Relaxed structures from a DFT study of S on Se's site in GeAsSe (Pnna)

They can include metastable forms and reference structures, such as a clean host or a free molecule. Learned potentials proposed many of the starting structures, and made any amorphous part.

A periodic cell (As16Ge16SSe15), relaxed in r2SCAN+rVV10:
48
Lattice="10.1717 0 0 0 10.1885 0 0 0 11.9088" pbc="T T T"
Se 2.181 1.607 1.324
Se 7.262 1.576 1.321
Se 0.408 8.556 1.297
Se 5.474 8.564 1.292
As 2.968 5.928 1.547
As 8.059 5.919 1.543
As 4.715 4.2 1.573
As 9.801 4.188 1.577
Ge 1.28 10.178 2.783
Ge 6.375 10.15 2.793
Ge 3.599 2.543 2.996
Ge 8.682 2.52 2.986
Ge 4.049 7.625 2.954
Ge 9.166 7.594 2.959
Ge 1.276 5.101 3.168
Ge 6.377 5.09 3.171
As 4.697 0.849 4.408
As 9.779 0.841 4.402
As 2.944 9.293 4.378
As 8.045 9.257 4.393
S 0.361 6.65 4.493
Se 5.453 6.689 4.64
Se 2.198 3.522 4.663
Se 7.285 3.495 4.653
Se 2.867 6.682 7.237
Se 7.975 6.687 7.245
Se 4.717 3.499 7.262
Se 9.806 3.498 7.263
As 2.153 0.904 7.516
As 7.24 0.904 7.514
As 0.397 9.341 7.495
As 5.485 9.339 7.497
Ge 3.796 5.107 8.724
Ge 8.881 5.099 8.732
Ge 1.043 2.563 8.948
Ge 6.124 2.56 8.945
Ge 1.485 7.66 8.913
Ge 6.578 7.66 8.913
Ge 3.815 0.015 9.113
Ge 8.902 0.017 9.113
As 2.113 4.276 10.35
As 0.363 5.999 10.328
As 5.454 5.998 10.324
As 7.195 4.266 10.35
Se 4.705 1.615 10.609
Se 9.789 1.618 10.607
Se 2.91 8.595 10.581
Se 7.998 8.597 10.582

A periodic cell (As16Ge16SSe15, charge +2), relaxed in r2SCAN+rVV10:
48
Lattice="10.1717 0 0 0 10.1885 0 0 0 11.9088" pbc="T T T"
As 7.979 5.692 1.241
Se 2.048 1.382 1.354
Se 7.354 1.612 1.407
As 4.581 4.032 1.443
As 9.869 4.14 1.398
As 3.121 6.008 1.399
Se 5.813 8.674 1.488
Se 0.315 8.185 1.884
Ge 6.369 4.791 2.927
Ge 1.317 5.213 2.892
Ge 7.965 7.619 2.94
Ge 3.376 2.54 2.977
Ge 8.871 2.549 2.991
Ge 4.22 7.613 2.954
Ge 1.302 10.084 3.015
Ge 6.354 0.27 3.057
S 0.332 7.067 3.845
As 4.537 1.014 4.536
Se 5.736 6.548 4.476
As 3.072 9.206 4.483
As 9.851 0.924 4.553
Se 7.441 3.556 4.616
Se 2.059 3.746 4.585
As 7.99 9.508 4.695
Se 2.864 6.658 7.242
Se 4.713 3.496 7.286
Se 9.792 3.513 7.309
Se 7.986 6.665 7.255
As 2.17 0.933 7.543
As 7.214 0.881 7.498
As 0.446 9.334 7.487
As 5.461 9.307 7.515
Ge 3.784 5.096 8.752
Ge 8.891 5.117 8.78
Ge 1.505 7.658 8.924
Ge 6.589 7.651 8.916
Ge 1.028 2.563 8.987
Ge 6.12 2.556 8.969
Ge 3.815 0.014 9.14
Ge 8.918 10.185 9.065
As 5.442 6.023 10.334
As 2.108 4.273 10.383
As 7.181 4.291 10.383
As 0.383 6.017 10.353
Se 4.743 1.573 10.647
Se 9.751 1.584 10.604
Se 2.9 8.6 10.612
Se 8.04 8.589 10.562

A periodic cell (As16Ge16SSe15, charge -2), relaxed in r2SCAN+rVV10:
48
Lattice="10.1717 0 0 0 10.1885 0 0 0 11.9088" pbc="T T T"
Se 2.058 1.614 1.326
As 4.612 4.323 1.294
Se 0.361 8.616 1.332
Se 7.166 1.527 1.437
Se 5.443 8.659 1.397
As 8.101 5.915 1.48
As 2.874 6.04 1.459
As 9.784 4.119 1.559
Ge 1.267 0.017 2.846
Ge 3.765 2.476 2.901
Ge 8.627 2.518 3.026
Ge 6.284 5.082 2.955
Ge 3.975 7.641 2.961
Ge 9.166 7.564 2.971
Ge 6.298 10.157 3.031
Ge 1.301 5.056 3.104
As 9.735 0.848 4.454
S 0.351 6.567 4.474
As 2.848 9.207 4.473
As 8.066 9.187 4.476
Se 2.284 3.539 4.588
Se 7.172 3.575 4.586
Se 5.409 6.604 4.557
As 4.601 0.72 4.711
As 5.567 9.442 7.248
Se 9.82 3.619 7.321
Se 4.751 3.589 7.394
Se 2.988 6.617 7.363
Se 7.859 6.69 7.36
As 2.133 0.984 7.475
As 7.312 0.974 7.46
As 0.445 9.339 7.483
Ge 8.842 5.164 8.832
Ge 3.883 0.015 8.926
Ge 1.536 7.675 8.925
Ge 6.194 2.546 8.978
Ge 1.039 2.606 8.973
Ge 3.882 5.116 8.996
Ge 6.4 7.732 9.068
Ge 8.909 10.178 9.084
As 0.37 6.074 10.384
As 7.291 4.152 10.477
As 2.06 4.283 10.466
Se 2.995 8.659 10.521
Se 4.742 1.518 10.553
Se 9.813 1.577 10.599
Se 8.126 8.588 10.62
As 5.556 5.872 10.658

A periodic cell (As16Ge16SSe15, charge +1, atomic moments summing to 0.6 μB), relaxed in r2SCAN+rVV10:
48
Lattice="10.1717 0 0 0 10.1885 0 0 0 11.9088" pbc="T T T"
As 8.017 5.621 1.194
Se 2.08 1.374 1.375
Se 7.349 1.618 1.408
As 4.601 4.039 1.444
As 9.891 4.1 1.4
As 3.124 5.999 1.399
Se 5.77 8.671 1.473
Se 0.342 8.202 1.912
Ge 6.406 4.829 2.902
Ge 1.328 5.189 2.884
Ge 3.415 2.54 2.984
Ge 8.864 2.555 2.995
Ge 4.209 7.612 2.952
Ge 7.983 7.6 2.969
Ge 6.398 0.231 3.055
Ge 1.304 10.108 3.057
S 0.355 7.05 3.85
As 4.584 1.009 4.524
Se 5.68 6.528 4.487
As 3.092 9.223 4.489
As 9.856 0.976 4.569
Se 7.429 3.567 4.61
Se 2.116 3.76 4.594
As 8.003 9.583 4.726
Se 2.835 6.671 7.234
Se 7.997 6.672 7.243
Se 4.667 3.493 7.25
Se 9.798 3.498 7.302
As 2.156 0.913 7.546
As 7.199 0.911 7.524
As 0.409 9.341 7.503
As 5.47 9.317 7.514
Ge 3.774 5.102 8.728
Ge 8.867 5.095 8.767
Ge 6.073 2.564 8.947
Ge 1.476 7.658 8.927
Ge 6.599 7.652 8.909
Ge 1.033 2.56 8.988
Ge 3.811 0.003 9.14
Ge 8.89 0.025 9.095
As 0.361 6.002 10.345
As 5.452 6.003 10.308
As 7.164 4.246 10.357
As 2.109 4.278 10.376
Se 4.686 1.603 10.636
Se 9.768 1.596 10.626
Se 2.886 8.589 10.611
Se 8.037 8.584 10.574

A periodic cell (As32Ge32SSe31), relaxed in r2SCAN+rVV10:
96
Lattice="10.1717 10.1885 0 10.1717 -10.1885 0 10.1717 0 -11.9088" pbc="T T T"
Se 15.632 -1.603 -10.6
Se 20.727 -1.608 -10.595
Se 25.806 -1.601 -10.602
Se 12.367 1.584 -10.582
Se 17.461 1.559 -10.589
Se 22.544 1.578 -10.599
Se 27.625 1.574 -10.594
Se 20.721 8.588 -10.602
As 14.879 -5.982 -10.355
As 19.962 -5.985 -10.355
As 13.132 -4.235 -10.359
As 18.221 -4.235 -10.357
As 23.297 -4.225 -10.352
As 18.218 5.953 -10.36
As 14.87 4.212 -10.348
As 19.962 4.204 -10.348
Ge 11.455 -0.012 -9.105
Ge 16.552 -0.027 -9.099
Ge 21.628 -0.007 -9.112
Ge 26.712 -0.013 -9.107
Ge 18.859 -7.651 -8.929
Ge 14.219 -2.554 -8.931
Ge 19.334 -2.579 -8.923
Ge 24.394 -2.549 -8.932
Ge 18.861 2.531 -8.927
Ge 23.947 2.539 -8.929
Ge 13.766 2.553 -8.915
Ge 19.306 7.636 -8.934
Ge 16.544 -5.095 -8.754
Ge 21.609 -5.075 -8.752
Ge 16.542 5.095 -8.755
Ge 21.63 5.093 -8.754
As 8.041 -0.88 -7.498
As 13.131 -0.876 -7.498
As 18.235 -0.899 -7.486
As 23.298 -0.875 -7.505
As 9.785 0.867 -7.506
As 14.876 0.872 -7.501
As 19.965 0.863 -7.502
As 25.043 0.866 -7.502
S 20.715 -3.524 -7.408
Se 17.451 -6.686 -7.267
Se 10.552 -3.496 -7.267
Se 15.642 -3.495 -7.266
Se 12.354 3.533 -7.255
Se 17.447 3.499 -7.272
Se 22.536 3.501 -7.268
Se 15.641 6.696 -7.267
Se 14.881 -6.696 -4.639
Se 7.983 -3.501 -4.638
Se 13.067 -3.503 -4.638
Se 18.17 -3.503 -4.641
Se 9.795 3.492 -4.638
Se 14.877 3.494 -4.644
Se 19.966 3.495 -4.64
Se 13.044 6.676 -4.649
As 5.472 -0.87 -4.401
As 10.559 -0.871 -4.4
As 15.648 -0.871 -4.409
As 20.732 -0.87 -4.406
As 7.217 0.875 -4.404
As 12.305 0.874 -4.407
As 17.392 0.876 -4.411
As 22.477 0.875 -4.405
Ge 8.888 -5.094 -3.153
Ge 13.974 -5.096 -3.154
Ge 8.891 5.09 -3.151
Ge 13.967 5.095 -3.161
Ge 11.213 -7.638 -2.973
Ge 6.572 -2.538 -2.978
Ge 11.658 -2.54 -2.976
Ge 16.75 -2.54 -2.987
Ge 11.216 2.55 -2.972
Ge 6.126 2.55 -2.971
Ge 16.297 2.551 -2.978
Ge 11.654 7.649 -2.98
Ge 3.807 0.011 -2.797
Ge 8.893 0.011 -2.798
Ge 13.982 0.007 -2.802
Ge 19.067 0.01 -2.803
As 10.553 -4.208 -1.553
As 15.644 -4.205 -1.562
As 17.381 4.235 -1.552
As 10.556 5.978 -1.555
As 15.633 5.982 -1.562
As 12.3 -5.956 -1.547
As 7.215 4.233 -1.548
As 12.304 4.23 -1.546
Se 9.8 -8.59 -1.306
Se 2.895 -1.582 -1.317
Se 7.977 -1.576 -1.312
Se 13.066 -1.576 -1.314
Se 18.152 -1.578 -1.318
Se 4.714 1.599 -1.301
Se 9.801 1.6 -1.303
Se 14.887 1.598 -1.309

A periodic cell (As32Ge32SSe31, charge -2), relaxed in r2SCAN+rVV10:
96
Lattice="10.1717 10.1885 0 10.1717 -10.1885 0 10.1717 0 -11.9088" pbc="T T T"
Se 25.826 -1.524 -10.677
As 14.763 4.362 -10.667
Se 20.683 -1.52 -10.622
Se 12.356 1.589 -10.551
Se 22.568 1.605 -10.617
Se 27.644 1.608 -10.604
Se 20.748 8.581 -10.575
As 23.216 -4.088 -10.477
Se 15.602 -1.582 -10.451
Se 17.32 1.512 -10.498
As 14.893 -5.953 -10.361
As 19.977 -5.955 -10.374
As 18.226 -4.206 -10.37
As 19.933 4.174 -10.375
As 18.249 5.978 -10.446
As 13.129 -4.226 -10.333
Ge 11.509 -0.013 -9.082
Ge 26.737 0.007 -9.127
Ge 21.605 0.053 -9.119
Ge 24.367 -2.473 -9.049
Ge 16.441 5.111 -8.997
Ge 19.306 7.621 -8.952
Ge 18.903 -7.635 -8.944
Ge 19.335 -2.542 -8.936
Ge 16.453 -0.017 -8.875
Ge 18.773 2.547 -8.934
Ge 13.94 2.578 -8.922
Ge 23.979 2.554 -8.946
Ge 16.57 -5.089 -8.756
Ge 21.657 -5.038 -8.8
Ge 14.194 -2.6 -8.83
Ge 21.604 5.055 -8.771
S 20.733 -3.49 -7.454
As 8.055 -0.88 -7.52
As 23.295 -0.849 -7.549
As 9.803 0.872 -7.515
As 19.948 0.924 -7.498
As 25.055 0.875 -7.526
As 13.056 -0.972 -7.402
As 18.278 -0.893 -7.436
Se 17.323 3.59 -7.371
Se 15.607 6.695 -7.432
Se 17.482 -6.687 -7.281
Se 10.508 -3.561 -7.269
Se 22.561 3.497 -7.277
Se 12.337 3.575 -7.308
Se 15.66 -3.553 -7.21
As 14.778 0.761 -7.209
Se 7.974 -3.481 -4.651
As 15.761 -0.75 -4.718
Se 14.872 3.564 -4.721
Se 20.024 3.575 -4.664
Se 13.2 -3.575 -4.564
Se 18.2 -3.518 -4.617
Se 9.786 3.476 -4.604
Se 13.034 6.69 -4.649
Se 14.934 -6.672 -4.507
As 12.279 0.887 -4.479
As 17.479 0.989 -4.528
As 5.468 -0.862 -4.394
As 10.59 -0.91 -4.417
As 20.734 -0.862 -4.415
As 7.235 0.861 -4.38
As 22.484 0.889 -4.415
Ge 8.931 -5.044 -3.158
Ge 13.959 5.101 -3.178
Ge 16.337 2.613 -3.098
Ge 8.855 5.081 -3.125
Ge 11.228 -7.615 -2.986
Ge 6.56 -2.539 -2.981
Ge 11.755 -2.543 -2.989
Ge 16.593 -2.546 -3.003
Ge 14.091 0.01 -3.045
Ge 11.227 2.526 -2.976
Ge 11.625 7.644 -2.981
Ge 14.088 -5.094 -2.942
Ge 19.025 0.025 -2.851
Ge 6.164 2.493 -2.884
Ge 3.79 0.005 -2.794
Ge 8.925 -0.035 -2.804
As 12.309 4.22 -1.557
As 17.401 4.243 -1.597
As 15.637 5.971 -1.577
As 12.282 -5.967 -1.496
As 10.594 -4.166 -1.546
Se 14.933 1.589 -1.478
As 7.302 4.12 -1.455
As 10.552 5.966 -1.549
Se 9.79 -8.573 -1.359
Se 18.176 -1.567 -1.369
Se 13.22 -1.521 -1.426
As 15.754 -4.331 -1.268
Se 2.884 -1.597 -1.322
Se 7.97 -1.595 -1.308
Se 4.704 1.545 -1.255
Se 9.855 1.527 -1.293

A periodic cell (As16Ge16SSe15), relaxed in HSE06:
48
Lattice="10.1717 0 0 0 10.1885 0 0 0 11.9088" pbc="T T T"
Se 2.167 1.6 1.34
Se 7.257 1.573 1.339
Se 0.418 8.554 1.302
Se 5.491 8.552 1.303
As 4.708 4.195 1.598
As 9.8 4.176 1.588
As 2.972 5.916 1.566
As 8.075 5.905 1.562
Ge 6.375 10.144 2.797
Ge 1.281 10.165 2.789
Ge 3.583 2.534 3.001
Ge 8.675 2.514 2.991
Ge 4.066 7.616 2.951
Ge 9.191 7.584 2.955
Ge 1.273 5.098 3.167
Ge 6.384 5.082 3.167
As 4.685 0.833 4.392
As 9.774 0.828 4.39
As 8.056 9.246 4.374
As 2.948 9.275 4.368
S 0.377 6.652 4.488
Se 7.275 3.483 4.643
Se 5.477 6.692 4.623
Se 2.182 3.516 4.653
Se 2.877 6.695 7.244
Se 4.697 3.497 7.276
Se 9.787 3.498 7.278
Se 7.992 6.701 7.251
As 2.145 0.918 7.532
As 7.231 0.919 7.53
As 0.407 9.356 7.511
As 5.495 9.355 7.511
Ge 3.787 5.113 8.725
Ge 8.878 5.107 8.733
Ge 1.494 7.665 8.908
Ge 6.591 7.666 8.905
Ge 1.024 2.574 8.953
Ge 6.106 2.573 8.95
Ge 3.814 0.023 9.109
Ge 8.899 0.026 9.109
As 2.105 4.284 10.337
As 7.187 4.282 10.335
As 0.368 6.003 10.31
As 5.455 6.006 10.301
Se 4.688 1.625 10.598
Se 9.774 1.627 10.599
Se 2.924 8.592 10.561
Se 8.01 8.596 10.564

A periodic cell (As16Ge16SSe15, charge -2), relaxed in HSE06:
48
Lattice="10.1717 0 0 0 10.1885 0 0 0 11.9088" pbc="T T T"
Se 2.058 1.622 1.345
As 4.614 4.324 1.303
Se 0.371 8.614 1.345
Se 5.456 8.648 1.412
Se 7.145 1.529 1.466
As 8.114 5.909 1.505
As 2.881 6.028 1.47
As 9.782 4.115 1.574
Ge 1.276 0.015 2.847
Ge 3.774 2.472 2.905
Ge 8.621 2.511 3.029
Ge 6.288 5.077 2.954
Ge 3.987 7.627 2.958
Ge 9.178 7.568 2.972
Ge 6.293 10.148 3.043
Ge 1.306 5.051 3.102
As 9.737 0.837 4.44
S 0.368 6.575 4.453
Se 5.426 6.605 4.543
As 2.861 9.198 4.458
As 8.073 9.191 4.466
Se 2.275 3.521 4.568
Se 7.158 3.559 4.57
As 4.598 0.709 4.719
As 5.57 9.455 7.242
Se 9.798 3.607 7.342
Se 4.735 3.587 7.407
Se 3.002 6.634 7.376
Se 7.872 6.711 7.38
As 2.124 0.98 7.486
As 7.3 0.984 7.478
As 0.442 9.351 7.498
Ge 8.838 5.169 8.834
Ge 3.887 0.023 8.915
Ge 1.543 7.68 8.92
Ge 1.026 2.603 8.971
Ge 6.181 2.56 8.982
Ge 3.877 5.122 8.995
Ge 6.394 7.737 9.064
Ge 8.9 10.18 9.085
As 2.05 4.287 10.442
As 0.375 6.075 10.368
Se 4.728 1.53 10.537
As 7.282 4.167 10.467
Se 3.018 8.653 10.492
Se 9.804 1.581 10.587
As 5.55 5.874 10.648
Se 8.127 8.582 10.602

A periodic cell (As16Ge16SSe15, charge +2), relaxed in HSE06:
48
Lattice="10.1717 0 0 0 10.1885 0 0 0 11.9088" pbc="T T T"
As 7.988 5.7 1.267
Se 2.024 1.412 1.374
Se 7.34 1.625 1.413
As 9.86 4.135 1.423
As 3.126 5.996 1.42
As 4.582 4.031 1.468
Se 5.844 8.661 1.504
Se 0.33 8.173 1.901
Ge 6.376 4.79 2.939
Ge 1.317 5.203 2.904
Ge 7.983 7.625 2.938
Ge 6.359 0.262 3.049
Ge 3.365 2.542 2.988
Ge 8.855 2.539 2.998
Ge 4.244 7.604 2.95
Ge 1.311 10.08 3.009
S 0.332 7.054 3.838
As 9.843 0.901 4.54
As 4.533 0.99 4.512
Se 5.77 6.555 4.459
As 3.079 9.191 4.463
Se 7.41 3.515 4.606
Se 2.031 3.727 4.578
As 7.987 9.495 4.677
Se 4.7 3.494 7.298
Se 9.783 3.51 7.314
Se 2.876 6.676 7.258
Se 7.999 6.681 7.27
As 2.163 0.933 7.55
As 7.218 0.89 7.512
As 5.472 9.332 7.535
As 0.44 9.355 7.513
Ge 3.786 5.105 8.746
Ge 8.893 5.118 8.773
Ge 1.506 7.664 8.921
Ge 6.592 7.655 8.911
Ge 1.023 2.569 8.979
Ge 6.112 2.559 8.964
Ge 3.809 0.02 9.135
Ge 8.909 0.01 9.078
As 0.383 6.015 10.337
As 5.448 6.022 10.317
As 2.105 4.283 10.36
As 7.179 4.296 10.359
Se 8.039 8.583 10.546
Se 4.724 1.591 10.626
Se 9.754 1.6 10.593
Se 2.913 8.592 10.589

A periodic cell (As16Ge16SSe15, charge +1, net moment 1 μB), relaxed in HSE06:
48
Lattice="10.1717 0 0 0 10.1885 0 0 0 11.9088" pbc="T T T"
As 8.025 5.618 1.211
Se 2.067 1.396 1.393
Se 7.331 1.632 1.42
As 9.882 4.089 1.423
As 3.133 5.995 1.417
As 4.603 4.042 1.457
Se 5.798 8.668 1.487
Se 0.359 8.194 1.926
Ge 6.413 4.821 2.905
Ge 1.332 5.178 2.885
Ge 4.232 7.615 2.946
Ge 3.415 2.542 2.987
Ge 8.855 2.536 3
Ge 8.007 7.605 2.967
Ge 6.408 0.224 3.055
Ge 1.312 10.106 3.054
S 0.36 7.035 3.835
As 4.567 0.974 4.494
Se 5.711 6.532 4.463
As 3.083 9.197 4.484
As 9.863 0.964 4.569
Se 7.409 3.532 4.593
Se 2.096 3.74 4.577
As 8.013 9.581 4.723
Se 4.644 3.488 7.273
Se 9.788 3.489 7.31
Se 2.844 6.693 7.256
Se 8.006 6.689 7.264
As 7.203 0.907 7.542
As 5.471 9.336 7.533
As 0.399 9.354 7.51
As 2.142 0.911 7.56
Ge 3.766 5.112 8.731
Ge 8.87 5.096 8.759
Ge 6.064 2.565 8.943
Ge 1.471 7.671 8.923
Ge 6.597 7.657 8.905
Ge 1.031 2.57 8.986
Ge 3.804 0.011 9.138
Ge 8.896 0.035 9.103
As 7.154 4.262 10.333
As 0.361 6.004 10.328
As 5.446 6.011 10.297
As 2.102 4.29 10.366
Se 8.04 8.579 10.55
Se 4.671 1.621 10.617
Se 9.772 1.614 10.617
Se 2.899 8.58 10.585

A periodic cell (As16Ge16SSe15), relaxed in DD-RSH-CAM:
48
Lattice="10.1717 0 0 0 10.1885 0 0 0 11.9088" pbc="T T T"
Se 2.165 1.601 1.339
Se 7.255 1.574 1.338
Se 0.419 8.553 1.301
Se 5.492 8.552 1.301
As 4.71 4.193 1.592
As 9.802 4.174 1.583
As 2.972 5.917 1.559
As 8.076 5.906 1.554
Ge 6.375 10.143 2.798
Ge 1.281 10.165 2.789
Ge 4.068 7.615 2.95
Ge 3.581 2.534 3.002
Ge 8.673 2.514 2.992
Ge 9.194 7.582 2.956
Ge 1.273 5.099 3.167
Ge 6.385 5.082 3.166
As 4.685 0.834 4.4
As 9.775 0.829 4.398
As 8.056 9.243 4.38
As 2.947 9.273 4.375
S 0.379 6.652 4.49
Se 7.275 3.484 4.645
Se 5.477 6.691 4.625
Se 2.182 3.518 4.655
Se 2.876 6.694 7.241
Se 7.992 6.699 7.249
Se 4.696 3.497 7.274
Se 9.786 3.498 7.276
As 2.146 0.92 7.525
As 7.232 0.922 7.523
As 0.407 9.356 7.503
As 5.495 9.354 7.504
Ge 3.786 5.113 8.725
Ge 8.878 5.107 8.733
Ge 1.496 7.665 8.907
Ge 6.593 7.667 8.904
Ge 1.022 2.575 8.953
Ge 6.104 2.574 8.951
Ge 3.814 0.023 9.108
Ge 8.899 0.026 9.108
As 2.105 4.284 10.344
As 7.187 4.282 10.342
As 0.367 6.005 10.316
As 5.453 6.008 10.306
Se 4.687 1.625 10.6
Se 9.773 1.627 10.601
Se 2.925 8.591 10.562
Se 8.012 8.596 10.565

A periodic cell (As16Ge16SSe15, charge -2), relaxed in DD-RSH-CAM:
48
Lattice="10.1717 0 0 0 10.1885 0 0 0 11.9088" pbc="T T T"
Se 2.056 1.626 1.347
As 4.615 4.321 1.301
Se 0.373 8.614 1.348
Se 5.456 8.647 1.414
Se 7.136 1.532 1.471
As 8.116 5.911 1.503
As 2.881 6.026 1.465
As 9.782 4.113 1.571
Ge 1.275 0.019 2.848
Ge 3.777 2.47 2.904
Ge 8.621 2.508 3.03
Ge 6.289 5.076 2.955
Ge 3.987 7.625 2.958
Ge 9.18 7.57 2.975
Ge 6.289 10.148 3.046
Ge 1.306 5.051 3.102
As 9.743 0.84 4.451
S 0.37 6.576 4.451
Se 5.426 6.604 4.545
As 2.862 9.2 4.459
As 8.075 9.196 4.471
Se 2.277 3.519 4.564
Se 7.158 3.556 4.569
As 4.599 0.714 4.731
As 5.568 9.451 7.23
Se 9.795 3.604 7.344
Se 4.735 3.588 7.406
Se 3.002 6.636 7.376
Se 7.872 6.716 7.385
As 2.123 0.974 7.481
As 7.299 0.982 7.476
As 0.436 9.347 7.487
Ge 8.836 5.17 8.834
Ge 3.891 0.022 8.913
Ge 1.543 7.682 8.919
Ge 1.025 2.6 8.968
Ge 6.181 2.562 8.982
Ge 3.875 5.122 8.992
Ge 6.391 7.74 9.064
Ge 8.901 10.177 9.085
As 2.049 4.284 10.444
As 0.376 6.077 10.371
Se 4.728 1.531 10.535
As 7.28 4.17 10.473
Se 3.028 8.648 10.486
Se 9.803 1.58 10.585
As 5.547 5.878 10.648
Se 8.128 8.578 10.601

A periodic cell (As16Ge16SSe15, charge +2), relaxed in DD-RSH-CAM:
48
Lattice="10.1717 0 0 0 10.1885 0 0 0 11.9088" pbc="T T T"
As 7.99 5.7 1.26
Se 2.019 1.41 1.374
Se 7.338 1.629 1.413
As 9.863 4.134 1.417
As 3.127 5.998 1.411
As 4.581 4.029 1.462
Se 5.847 8.662 1.502
Se 0.33 8.169 1.903
Ge 6.377 4.787 2.938
Ge 1.317 5.207 2.902
Ge 4.247 7.603 2.949
Ge 7.983 7.625 2.938
Ge 3.361 2.542 2.989
Ge 8.857 2.539 2.999
Ge 1.31 10.077 3.011
Ge 6.359 0.263 3.05
S 0.33 7.055 3.835
As 9.845 0.901 4.547
As 4.532 0.993 4.521
Se 5.772 6.551 4.46
As 3.081 9.188 4.469
Se 7.411 3.514 4.609
Se 2.029 3.73 4.579
As 7.988 9.492 4.684
Se 4.699 3.494 7.295
Se 9.782 3.51 7.311
Se 2.877 6.675 7.255
Se 7.998 6.68 7.267
As 2.164 0.935 7.543
As 7.218 0.892 7.506
As 5.471 9.331 7.528
As 0.44 9.354 7.506
Ge 3.785 5.104 8.746
Ge 8.892 5.118 8.774
Ge 1.508 7.663 8.921
Ge 6.594 7.656 8.91
Ge 1.021 2.57 8.979
Ge 6.109 2.559 8.964
Ge 3.809 0.021 9.136
Ge 8.909 0.01 9.078
As 0.382 6.017 10.343
As 5.447 6.024 10.322
As 2.105 4.283 10.367
As 7.179 4.295 10.366
Se 8.04 8.583 10.547
Se 4.721 1.592 10.628
Se 9.752 1.6 10.596
Se 2.915 8.591 10.59

A periodic cell (As16Ge16SSe15, charge +1, net moment 1 μB), relaxed in DD-RSH-CAM:
48
Lattice="10.1717 0 0 0 10.1885 0 0 0 11.9088" pbc="T T T"
As 8.027 5.619 1.206
Se 2.064 1.395 1.393
Se 7.33 1.635 1.419
As 4.602 4.038 1.449
As 9.885 4.089 1.415
As 3.134 5.995 1.409
Se 5.801 8.668 1.487
Se 0.361 8.191 1.928
Ge 6.412 4.82 2.903
Ge 1.332 5.18 2.883
Ge 4.233 7.614 2.946
Ge 3.412 2.543 2.987
Ge 8.856 2.539 3
Ge 8.009 7.604 2.967
Ge 6.409 0.225 3.056
Ge 1.313 10.103 3.056
S 0.36 7.035 3.835
As 4.566 0.975 4.5
Se 5.711 6.531 4.464
As 3.083 9.194 4.493
As 9.863 0.965 4.574
Se 7.409 3.534 4.594
Se 2.094 3.743 4.579
As 8.014 9.577 4.728
Se 4.643 3.488 7.27
Se 9.787 3.489 7.309
Se 2.845 6.692 7.254
Se 8.007 6.686 7.261
As 7.205 0.911 7.534
As 5.472 9.337 7.528
As 0.401 9.355 7.506
As 2.143 0.915 7.551
Ge 3.767 5.111 8.731
Ge 8.87 5.096 8.761
Ge 6.061 2.566 8.943
Ge 1.472 7.668 8.924
Ge 6.598 7.656 8.905
Ge 1.029 2.57 8.986
Ge 3.802 0.011 9.137
Ge 8.894 0.035 9.103
As 7.154 4.262 10.34
As 0.359 6.005 10.337
As 5.444 6.013 10.305
As 2.103 4.289 10.373
Se 4.668 1.622 10.618
Se 9.771 1.613 10.619
Se 2.9 8.579 10.586
Se 8.039 8.578 10.551
